Trigonal AgAuCuIn from first principles

AgAuCuIn was derived from AgAuCuSn (P3m1; itself made from Ag3Sn by substitution) by replacing Sn by In.

How was it computed?
PBEsol: plane-wave DFT (VASP), gave the structure
PET-MAD-S 1.6: machine-learned potential, relaxed for itself

Computing times, on virtual CPUs of a shared server
Method | k-points | One run
PBEsol (VASP) | 14×14×4 | 72 s on 1 CPU
PET-MAD-S 1.6 | n/a | under 1 s on 1 CPU
One run is the wall time to compute the 4-atom cell from scratch, at fixed geometry with those k-points, plus any analysis of its bands, orbitals and charges, which differs between methods.

A machine-learned potential finds that this structure, once disturbed, distorts and gains at least 83 meV per atom. The density of states is a broadened average over interpolated bands, and can be 20% or more from the value at the Fermi level itself. The Fermi velocity is from interpolated bands, which at times puts it 10 to 20% too low.

Where are the atoms?
Trigonal, P3m1 (No. 156), with a = 2.953 Å, c = 8.937 Å
Cu 1a (0, 0, 0.745)
Ag 1b (1/3, 2/3, 0.516)
In 1b (1/3, 2/3, 0.984)
Au 1a (0, 0, 0.255)

What does the calculation predict?
Formation energy (eV/atom): PBEsol gives 0.077, PET-MAD-S 1.6 gives 0.088
Volume per atom (Å³): PBEsol gives 16.87, PET-MAD-S 1.6 gives 17.52
Bulk modulus (GPa): PET-MAD-S 1.6 gives 95
Density of states at E_F (states/eV per atom): PBEsol gives 0.23
Mean Fermi velocity (10⁵ m/s): PBEsol gives 10.3

It has no band gap in PBEsol.

What is known of its stability?
At 0 K, PET-MAD-S 1.6 finds it unstable, with imaginary vibration in a supercell of 64 atoms (down to 47i cm⁻¹). In PBEsol it is unstable against its elements.